Relaxed structures: Al2Zr2TeSe

Biaxial strain was applied to Al2Zr2TeSe in the (110) plane. Positive strain is tensile. The atoms and the rest of the lattice relaxed, so that the only stress is the imposed one.

Al2Zr2TeSe (P4mm), relaxed in LDA (Quantum ESPRESSO):
{"group": "P4mm", "cell": {"a": 4.441, "c": 6.334}, "sites": [["Al", "1a", 0, 0, 0.7124], ["Al", "1b", 0.5, 0.5, 0.2998], ["Se", "1b", 0.5, 0.5, 0.7028], ["Te", "1a", 0, 0, 0.3016], ["Zr", "2c", 0, 0.5, 0.9917]]}

Al2Zr2TeSe (P4mm), relaxed in OFR2 (VASP):
{"group": "P4mm", "cell": {"a": 4.518, "c": 6.34}, "sites": [["Al", "1a", 0, 0, 0.7161], ["Al", "1b", 0.5, 0.5, 0.298], ["Se", "1b", 0.5, 0.5, 0.7002], ["Te", "1a", 0, 0, 0.3024], ["Zr", "2c", 0, 0.5, 0.9916]]}

Al2Zr2TeSe (P4mm), relaxed in revTPSS (VASP):
{"group": "P4mm", "cell": {"a": 4.489, "c": 6.392}, "sites": [["Al", "1a", 0, 0, 0.713], ["Al", "1b", 0.5, 0.5, 0.2987], ["Se", "1b", 0.5, 0.5, 0.6998], ["Te", "1a", 0, 0, 0.3027], ["Zr", "2c", 0, 0.5, 0.9929]]}

Al2Zr2TeSe (P4mm), -1% biaxial strain in the (110) plane, relaxed in r2SCAN (VASP):
{"group": "Cmm2", "cell": {"a": 6.381, "b": 6.617, "c": 6.292}, "sites": [["Al", "2a", 0, 0, 0.2975], ["Al", "2b", 0, 0.5, 0.7191], ["Se", "2a", 0, 0, 0.6993], ["Te", "2b", 0, 0.5, 0.3017], ["Zr", "4c", 0.25, 0.25, 0.9912]]}

Al2Zr2TeSe (P4mm), -1% biaxial strain in the (110) plane, relaxed in PBEsol (VASP):
{"group": "Cmm2", "cell": {"a": 6.27, "b": 6.454, "c": 6.316}, "sites": [["Al", "2a", 0, 0, 0.299], ["Al", "2b", 0, 0.5, 0.7141], ["Se", "2a", 0, 0, 0.7028], ["Te", "2b", 0, 0.5, 0.3006], ["Zr", "4c", 0.25, 0.25, 0.9918]]}

Al2Zr2TeSe (P4mm), -1% biaxial strain in the (110) plane, relaxed in revTPSS (VASP):
{"group": "Cmm2", "cell": {"a": 6.286, "b": 6.457, "c": 6.329}, "sites": [["Al", "2a", 0, 0, 0.2986], ["Al", "2b", 0, 0.5, 0.714], ["Se", "2a", 0, 0, 0.7003], ["Te", "2b", 0, 0.5, 0.3019], ["Zr", "4c", 0.25, 0.25, 0.9926]]}

Al2Zr2TeSe (P4mm), +1% biaxial strain in the (110) plane, relaxed in r2SCAN (VASP):
{"group": "Cmm2", "cell": {"a": 6.344, "b": 6.51, "c": 6.419}, "sites": [["Al", "2a", 0, 0, 0.7016], ["Al", "2b", 0, 0.5, 0.2841], ["Se", "2a", 0, 0, 0.3016], ["Te", "2b", 0, 0.5, 0.6964], ["Zr", "4c", 0.25, 0.25, 0.0081]]}

Al2Zr2TeSe (P4mm), +1% biaxial strain in the (110) plane, relaxed in PBEsol (VASP):
{"group": "Cmm2", "cell": {"a": 6.245, "b": 6.397, "c": 6.444}, "sites": [["Al", "2a", 0, 0, 0.701], ["Al", "2b", 0, 0.5, 0.2877], ["Se", "2a", 0, 0, 0.2976], ["Te", "2b", 0, 0.5, 0.6982], ["Zr", "4c", 0.25, 0.25, 0.0077]]}

Al2Zr2TeSe (P4mm), +1% biaxial strain in the (110) plane, relaxed in revTPSS (VASP):
{"group": "Cmm2", "cell": {"a": 6.264, "b": 6.413, "c": 6.457}, "sites": [["Al", "2a", 0, 0, 0.7015], ["Al", "2b", 0, 0.5, 0.2876], ["Se", "2a", 0, 0, 0.3001], ["Te", "2b", 0, 0.5, 0.697], ["Zr", "4c", 0.25, 0.25, 0.0069]]}

Al2Zr2TeSe (P4mm), +2% biaxial strain in the (110) plane, relaxed in r2SCAN (VASP):
{"group": "Cmm2", "cell": {"a": 6.258, "b": 6.574, "c": 6.483}, "sites": [["Al", "2a", 0, 0, 0.7021], ["Al", "2b", 0, 0.5, 0.2846], ["Se", "2a", 0, 0, 0.3012], ["Te", "2b", 0, 0.5, 0.6963], ["Zr", "4c", 0.25, 0.25, 0.0079]]}

Al2Zr2TeSe (P4mm), +2% biaxial strain in the (110) plane, relaxed in PBEsol (VASP):
{"group": "Cmm2", "cell": {"a": 6.173, "b": 6.461, "c": 6.507}, "sites": [["Al", "2a", 0, 0, 0.7015], ["Al", "2b", 0, 0.5, 0.2881], ["Se", "2a", 0, 0, 0.2967], ["Te", "2b", 0, 0.5, 0.6984], ["Zr", "4c", 0.25, 0.25, 0.0076]]}

Al2Zr2TeSe (P4mm), +2% biaxial strain in the (110) plane, relaxed in LDA (Quantum ESPRESSO):
{"group": "Cmm2", "cell": {"a": 6.119, "b": 6.406, "c": 6.461}, "sites": [["Al", "2a", 0, 0, 0.7008], ["Al", "2b", 0, 0.5, 0.2886], ["Se", "2a", 0, 0, 0.2961], ["Te", "2b", 0, 0.5, 0.6983], ["Zr", "4c", 0.25, 0.25, 0.0081]]}

Al2Zr2TeSe (P4mm), +2% biaxial strain in the (110) plane, relaxed in OFR2 (VASP):
{"group": "Cmm2", "cell": {"a": 6.206, "b": 6.518, "c": 6.466}, "sites": [["Al", "2a", 0, 0, 0.7026], ["Al", "2b", 0, 0.5, 0.2853], ["Se", "2a", 0, 0, 0.2993], ["Te", "2b", 0, 0.5, 0.697], ["Zr", "4c", 0.25, 0.25, 0.0079]]}

Al2Zr2TeSe (P4mm), +2% biaxial strain in the (110) plane, relaxed in revTPSS (VASP):
{"group": "Cmm2", "cell": {"a": 6.195, "b": 6.476, "c": 6.521}, "sites": [["Al", "2a", 0, 0, 0.7021], ["Al", "2b", 0, 0.5, 0.2879], ["Se", "2a", 0, 0, 0.2994], ["Te", "2b", 0, 0.5, 0.6971], ["Zr", "4c", 0.25, 0.25, 0.0068]]}

Al2Zr2TeSe (P4mm), +2% biaxial strain in the (110) plane, other dimensions held, relaxed in r2SCAN (VASP):
{"group": "Cmm2", "cell": {"a": 6.446, "b": 6.574, "c": 6.483}, "sites": [["Al", "2a", 0, 0, 0.7032], ["Al", "2b", 0, 0.5, 0.2819], ["Se", "2a", 0, 0, 0.3005], ["Te", "2b", 0, 0.5, 0.6974], ["Zr", "4c", 0.25, 0.25, 0.0085]]}

Al2Zr2TeSe (P4mm), +2% biaxial strain in the (110) plane, other dimensions held, relaxed in PBEsol (VASP):
{"group": "Cmm2", "cell": {"a": 6.334, "b": 6.461, "c": 6.507}, "sites": [["Al", "2a", 0, 0, 0.7025], ["Al", "2b", 0, 0.5, 0.2864], ["Se", "2a", 0, 0, 0.2956], ["Te", "2b", 0, 0.5, 0.6997], ["Zr", "4c", 0.25, 0.25, 0.0079]]}

Al2Zr2TeSe (P4mm), +2% biaxial strain in the (110) plane, other dimensions held, relaxed in revTPSS (VASP):
{"group": "Cmm2", "cell": {"a": 6.349, "b": 6.476, "c": 6.521}, "sites": [["Al", "2a", 0, 0, 0.7031], ["Al", "2b", 0, 0.5, 0.2861], ["Se", "2a", 0, 0, 0.2985], ["Te", "2b", 0, 0.5, 0.6982], ["Zr", "4c", 0.25, 0.25, 0.007]]}
